Crystal record: NbNi8 (I4/mmm)

The starting structure is a calculated one from the Alexandria database (agm002226662).

How was it computed?
PBEsol: plane-wave DFT (VASP), gave the structure
SevenNet-l3i5: machine-learned potential, relaxed for itself
r2SCAN: meta-GGA DFT (VASP), at the PBEsol geometry

Computing times, on virtual CPUs of a shared AMD EPYC server
Method | k-points | One run
PBEsol (VASP) | 10×10×10 | 3.9 min on 8 CPUs
r2SCAN (VASP) | 10×10×10 | 9.4 min on 16 CPUs
SevenNet-l3i5 | n/a | under 1 s on 1 CPU
One run is the wall time to compute the 9-atom cell from scratch, at fixed geometry with those k-points, plus any analysis of its bands, orbitals and charges, which differs between methods.

The density of states is a broadened average over interpolated bands, and can be 20% or more from the value at the Fermi level itself. The spins were started parallel, and another order may lie lower.

What does the calculation predict?
Property | Method and value
Formation energy (eV/atom) | PBEsol gives −0.150, SevenNet-l3i5 gives −0.145
Spin moment per atom (μB) | PBEsol gives 0.07, r2SCAN gives 0.25
Volume per atom (Å³) | PBEsol gives 11.01, SevenNet-l3i5 gives 11.47
Bulk modulus (GPa) | SevenNet-l3i5 gives 193
Density of states at E_F (states/eV per atom) | PBEsol gives 1.31, r2SCAN gives 0.99

It has no band gap in PBEsol, and the states at the Fermi level are mainly Ni d.

What is known of its stability?
At 0 K, SevenNet-l3i5 finds no imaginary vibration in a supercell of 72 atoms.

Where are the atoms?
The crystal is tetragonal (I4/mmm). Its primitive cell in POSCAR format:
NbNi8
1.0
-3.7406 -1.7711 -3.7406
3.7406 -1.7711 3.7406
-3.7406 1.7711 3.7406
Ni Nb
8 1
Direct
0.3298 0.3298 0.6596
0.6702 0.6702 0.3404
0.3298 0.6702 0
0.6702 0.3298 0
0 0.3366 0.3366
0 0.6634 0.6634
0.3366 0 0.3366
0.6634 0 0.6634
0 0 0